Relaxed structures: Rb2LiAsO4

In Rb2LiAsO4, one Rb atom in 8 (7-fold site) was replaced by Sr, Cs or Ba. All runs used one cell of 32 atoms, in which the atoms and the lattice relaxed.

Rb2LiAsO4 (P21), relaxed in HSE06:
{"group": "P2_1", "cell": {"a": 5.824, "b": 7.899, "c": 6.611, "beta": 116.12}, "sites": [["As", "2a", 0.3096, 0.7085, 0.6192], ["Li", "2a", 0.2035, 0.422, 0.4073], ["O", "2a", 0.1173, 0.8134, 0.7061], ["O", "2a", 0.1681, 0.6764, 0.3364], ["O", "2a", 0.3653, 0.5109, 0.7306], ["O", "2a", 0.4112, 0.3133, 0.2941], ["Rb", "2a", 0.0597, 0.0034, 0.1193], ["Rb", "2a", 0.3965, 0.151, 0.7928]]}

Rb2LiAsO4 (started in P21), relaxed in PBEsol (doubtful: it relaxed to a cell whose proportions differ from the given one's by over 8%):
{"group": "Cmc2_1", "cell": {"a": 5.791, "b": 11.722, "c": 7.837}, "sites": [["As", "4a", 0, 0.3117, 0.709], ["Li", "4a", 0, 0.2037, 0.4225], ["O", "4a", 0, 0.167, 0.6785], ["O", "4a", 0, 0.3669, 0.5066], ["O", "8b", 0.2387, 0.358, 0.8144], ["Rb", "4a", 0, 0.0588, 0.0031], ["Rb", "4a", 0, 0.3972, 0.1504]]}

Rb2LiAsO4 (P21), relaxed in r2SCAN:
{"group": "P2_1", "cell": {"a": 5.801, "b": 7.873, "c": 6.537, "beta": 116.34}, "sites": [["As", "2a", 0.3105, 0.2914, 0.621], ["Li", "2a", 0.2038, 0.5777, 0.4075], ["O", "2a", 0.118, 0.1863, 0.7107], ["O", "2a", 0.1668, 0.3234, 0.3336], ["O", "2a", 0.3665, 0.4909, 0.7329], ["O", "2a", 0.4074, 0.6863, 0.2893], ["Rb", "2a", 0.0579, 0.9967, 0.116], ["Rb", "2a", 0.3962, 0.8485, 0.7924]]}

Sr substituting for Rb (7-fold site) in Rb2LiAsO4 (P21), 1 in 8, spin-polarized, relaxed in HSE06:
32
Lattice="-2.9067 -5.8983 0.1137 -5.8297 0.1589 -7.856 5.7368 0.1899 -7.7837" pbc="T T T"
O -1.403 -4.42 -13.118
Li -2.775 -3.33 -12.323
Rb 0.005 -0.453 -11.753
O -2.683 -1.279 -11.562
Rb -0.06 -4.465 -10.461
Rb -5.827 -4.33 -10.501
O -2.885 -3.651 -10.333
As -3.01 -1.982 -10.057
As 2.764 -2.026 -10.033
O -4.557 -1.567 -9.566
O 1.319 -1.502 -9.321
O -1.918 -1.464 -8.87
Li -0.221 -2.143 -8.374
Li -5.763 -2.278 -8.32
Rb -2.954 -4.868 -7.79
Rb 2.832 -5 -7.719
O -0.035 -4.053 -7.691
O -5.877 -4.177 -7.637
O -5.047 -1.89 -6.536
Rb 2.665 -1.024 -6.538
O -0.411 -1.758 -6.365
Sr -2.882 -0.717 -6.421
As -0.102 -3.419 -6.127
As -5.791 -3.523 -6.021
O -4.447 -4.415 -5.354
O -1.339 -4.18 -5.277
O 1.365 -3.642 -5.341
Li -2.969 -3.545 -4.524
O -2.866 -1.568 -3.828
Rb -0.024 -0.602 -3.833
O -2.973 -3.887 -2.508
O -1.673 -1.732 -1.297

Sr substituting for Rb (7-fold site) in Rb2LiAsO4 (P21), 1 in 8, spin-polarized, relaxed in PBEsol (doubtful: it relaxed to a cell whose proportions differ from the given one's by over 8%):
32
Lattice="-2.9008 -5.8412 0.097 -5.8189 0.1368 -7.8013 5.6999 0.1798 -7.7096" pbc="T T T"
O -1.447 -4.425 -13.003
Li -2.791 -3.304 -12.22
Rb -0.019 -0.46 -11.644
O -2.691 -1.288 -11.524
Rb -0.085 -4.463 -10.384
Rb -5.832 -4.329 -10.429
O -2.906 -3.648 -10.231
As -3.01 -1.957 -9.981
As 2.744 -2.01 -9.955
O -4.553 -1.494 -9.473
O 1.301 -1.448 -9.232
O -1.889 -1.413 -8.81
Li -5.764 -2.269 -8.271
Li -0.22 -2.143 -8.315
Rb -2.962 -4.852 -7.73
O -0.038 -4.055 -7.66
Rb 2.802 -4.972 -7.647
O -5.87 -4.167 -7.609
O -5.058 -1.848 -6.487
Rb 2.637 -1.027 -6.499
Sr -2.883 -0.726 -6.386
O -0.433 -1.745 -6.318
As -0.121 -3.423 -6.078
As -5.793 -3.508 -5.974
O -4.437 -4.422 -5.311
O 1.349 -3.651 -5.27
O -1.371 -4.211 -5.24
Li -2.977 -3.518 -4.501
O -2.859 -1.558 -3.851
Rb -0.032 -0.603 -3.816
O -2.972 -3.878 -2.487
O -1.632 -1.686 -1.309

Sr substituting for Rb (7-fold site) in Rb2LiAsO4 (P21), 1 in 8, spin-polarized, relaxed in r2SCAN:
32
Lattice="-2.9243 -5.8484 0.092 -5.8335 0.1136 -7.8323 5.7121 0.19 -7.738" pbc="T T T"
O -1.477 -4.426 -13.061
Li -2.833 -3.324 -12.27
Rb -0.045 -0.463 -11.67
O -2.739 -1.314 -11.562
Rb -5.875 -4.352 -10.462
Rb -0.106 -4.468 -10.422
O -2.94 -3.659 -10.277
As -3.016 -1.98 -10.022
As 2.753 -2.019 -10.007
O -4.527 -1.501 -9.464
O 1.334 -1.464 -9.256
O -1.862 -1.453 -8.893
Li -5.771 -2.292 -8.306
Li -0.201 -2.151 -8.35
Rb -2.979 -4.875 -7.757
Rb 2.789 -4.973 -7.686
O -0.037 -4.057 -7.67
O -5.901 -4.179 -7.625
O -5.093 -1.874 -6.517
Rb 2.677 -1.035 -6.53
O -0.431 -1.75 -6.359
Sr -2.9 -0.745 -6.419
As -0.137 -3.417 -6.103
As -5.836 -3.516 -6
O -4.486 -4.411 -5.33
O -1.4 -4.179 -5.282
O 1.311 -3.648 -5.275
Li -3.012 -3.531 -4.524
O -2.885 -1.574 -3.863
Rb -0.015 -0.618 -3.83
O -2.988 -3.885 -2.515
O -1.622 -1.722 -1.36

Cs substituting for Rb (7-fold site) in Rb2LiAsO4 (P21), 1 in 8, relaxed in HSE06:
32
Lattice="-2.9227 -5.9679 0.0326 -5.8405 0.0413 -7.9602 5.844 0.0444 -7.9628" pbc="T T T"
O -0.058 -1.902 -14.505
O -1.38 -4.143 -13.456
Li -2.923 -3.501 -12.582
O -2.916 -1.584 -11.861
Rb -0.005 -0.681 -11.886
Rb -5.84 -4.676 -10.727
Rb -0.003 -4.643 -10.738
O -2.927 -3.936 -10.56
As -2.919 -2.257 -10.305
As 2.924 -2.219 -10.228
O -1.532 -1.766 -9.482
O -4.3 -1.74 -9.489
O 1.548 -1.732 -9.389
Li -5.837 -2.38 -8.573
Li 0.003 -2.399 -8.552
Rb -2.895 -5.18 -7.913
Rb 2.894 -5.187 -7.916
O -5.807 -4.267 -7.868
O -0.027 -4.314 -7.843
Cs -2.92 -1.187 -6.726
Rb 2.929 -1.18 -6.737
O 0.067 -1.983 -6.527
As 0.011 -3.661 -6.277
As -5.854 -3.624 -6.298
O 1.372 -4.228 -5.462
O -4.481 -4.105 -5.445
O -1.37 -4.133 -5.434
Li -2.923 -3.498 -4.559
Rb 0.006 -0.723 -3.915
O -2.927 -1.572 -3.812
O -2.915 -3.939 -2.552
O -1.544 -1.753 -1.441

Cs substituting for Rb (7-fold site) in Rb2LiAsO4 (P21), 1 in 8, relaxed in PBEsol (doubtful: it relaxed to a cell whose proportions differ from the given one's by over 8%):
32
Lattice="-2.9045 -5.8853 0.0236 -5.8038 0.0288 -7.893 5.8066 0.0326 -7.895" pbc="T T T"
O -0.06 -1.891 -14.37
O -1.387 -4.175 -13.332
Li -2.906 -3.469 -12.476
O -2.901 -1.556 -11.803
Rb -0.001 -0.667 -11.799
Rb -5.803 -4.643 -10.642
Rb -0.006 -4.605 -10.647
O -2.91 -3.908 -10.456
As -2.902 -2.211 -10.221
As 2.905 -2.171 -10.14
O -4.293 -1.664 -9.407
O -1.504 -1.689 -9.404
O 1.519 -1.649 -9.307
Li -5.8 -2.359 -8.5
Li 0.001 -2.375 -8.482
Rb -2.882 -5.141 -7.855
Rb 2.882 -5.147 -7.858
O -0.028 -4.283 -7.815
O -5.771 -4.248 -7.836
Cs -2.902 -1.197 -6.68
Rb 2.911 -1.162 -6.687
O 0.069 -1.949 -6.46
As -5.817 -3.619 -6.243
As 0.011 -3.645 -6.225
O 1.381 -4.242 -5.413
O -4.432 -4.123 -5.393
O -1.38 -4.144 -5.383
Li -2.904 -3.452 -4.517
Rb 0 -0.689 -3.897
O -2.906 -1.533 -3.819
O -2.898 -3.898 -2.512
O -1.518 -1.663 -1.421

Cs substituting for Rb (7-fold site) in Rb2LiAsO4 (P21), 1 in 8, relaxed in r2SCAN:
32
Lattice="-2.9122 -5.8853 0.0274 -5.8177 0.033 -7.9341 5.8249 0.036 -7.9394" pbc="T T T"
O -0.059 -1.874 -14.465
O -1.38 -4.126 -13.41
Li -2.912 -3.462 -12.542
Rb 0.002 -0.661 -11.86
O -2.905 -1.557 -11.843
Rb -5.816 -4.627 -10.689
Rb 0 -4.587 -10.697
O -2.916 -3.908 -10.527
As -2.907 -2.223 -10.278
As 2.916 -2.185 -10.196
O -4.292 -1.695 -9.462
O -1.515 -1.724 -9.456
O 1.535 -1.688 -9.36
Li -5.813 -2.355 -8.547
Li 0.005 -2.377 -8.527
Rb -2.885 -5.143 -7.896
Rb 2.889 -5.148 -7.898
O -5.785 -4.232 -7.855
O -0.027 -4.278 -7.833
Cs -2.906 -1.198 -6.707
Rb 2.921 -1.17 -6.716
O 0.077 -1.946 -6.51
As -5.834 -3.592 -6.278
As 0.015 -3.628 -6.259
O 1.377 -4.209 -5.443
O -4.456 -4.077 -5.422
O -1.372 -4.103 -5.415
Li -2.911 -3.448 -4.54
Rb 0.001 -0.684 -3.916
O -2.915 -1.537 -3.813
O -2.901 -3.902 -2.541
O -1.53 -1.697 -1.433

Ba substituting for Rb (7-fold site) in Rb2LiAsO4 (P21), 1 in 8, spin-polarized, relaxed in PBEsol (doubtful: it relaxed to a cell whose proportions differ from the given one's by over 8%):
32
Lattice="-2.9503 -5.9054 0.0831 -5.8344 0.0798 -7.772 5.755 0.1898 -7.7113" pbc="T T T"
O -1.52 -4.499 -12.994
Li -2.892 -3.415 -12.192
O -2.859 -1.378 -11.551
Rb -0.06 -0.51 -11.557
Rb -0.103 -4.557 -10.403
Rb -5.904 -4.466 -10.391
O -2.948 -3.705 -10.171
As -2.943 -2.008 -9.965
As 2.831 -2.047 -9.975
O -4.338 -1.446 -9.171
O 1.469 -1.462 -9.135
O -1.624 -1.451 -9.037
Li -5.788 -2.318 -8.256
Li -0.07 -2.215 -8.315
Rb -2.988 -5.004 -7.688
O -0.029 -4.128 -7.665
Rb 2.76 -4.977 -7.648
O -5.952 -4.198 -7.593
Rb 2.83 -1.023 -6.533
Ba -3 -0.85 -6.502
O -5.409 -1.817 -6.429
O -0.307 -1.809 -6.315
As -0.129 -3.503 -6.077
As -5.932 -3.564 -5.94
O -4.514 -4.398 -5.304
O -1.461 -4.211 -5.298
O 1.278 -3.878 -5.212
Li -3.039 -3.573 -4.489
O -2.933 -1.611 -3.868
Rb 0.021 -0.656 -3.779
O -2.981 -3.929 -2.487
O -1.515 -1.729 -1.461

Ba substituting for Rb (7-fold site) in Rb2LiAsO4 (P21), 1 in 8, spin-polarized, relaxed in r2SCAN:
32
Lattice="-2.9569 -5.9041 0.0884 -5.8331 0.079 -7.8118 5.7793 0.1901 -7.7699" pbc="T T T"
O -1.496 -4.502 -13.075
Li -2.877 -3.428 -12.274
O -2.863 -1.388 -11.598
Rb -0.046 -0.508 -11.625
Rb -0.08 -4.537 -10.462
Rb -5.888 -4.459 -10.441
O -2.935 -3.718 -10.253
As 2.857 -2.053 -10.041
As -2.935 -2.035 -10.03
O -4.321 -1.5 -9.224
O 1.496 -1.499 -9.2
O -1.615 -1.494 -9.111
Li -0.05 -2.216 -8.369
Li -5.795 -2.325 -8.3
Rb -2.98 -5.004 -7.727
Rb 2.768 -4.986 -7.711
O -0.029 -4.12 -7.69
O -5.966 -4.19 -7.611
Rb 2.86 -1.032 -6.569
O -5.433 -1.816 -6.481
Ba -2.999 -0.873 -6.535
O -0.257 -1.796 -6.374
As -0.111 -3.48 -6.119
As -5.955 -3.546 -5.972
O -4.528 -4.335 -5.331
O -1.451 -4.138 -5.332
O 1.284 -3.866 -5.258
Li -3.038 -3.56 -4.503
O -2.935 -1.606 -3.859
Rb 0.031 -0.651 -3.799
O -2.967 -3.923 -2.509
O -1.524 -1.739 -1.469
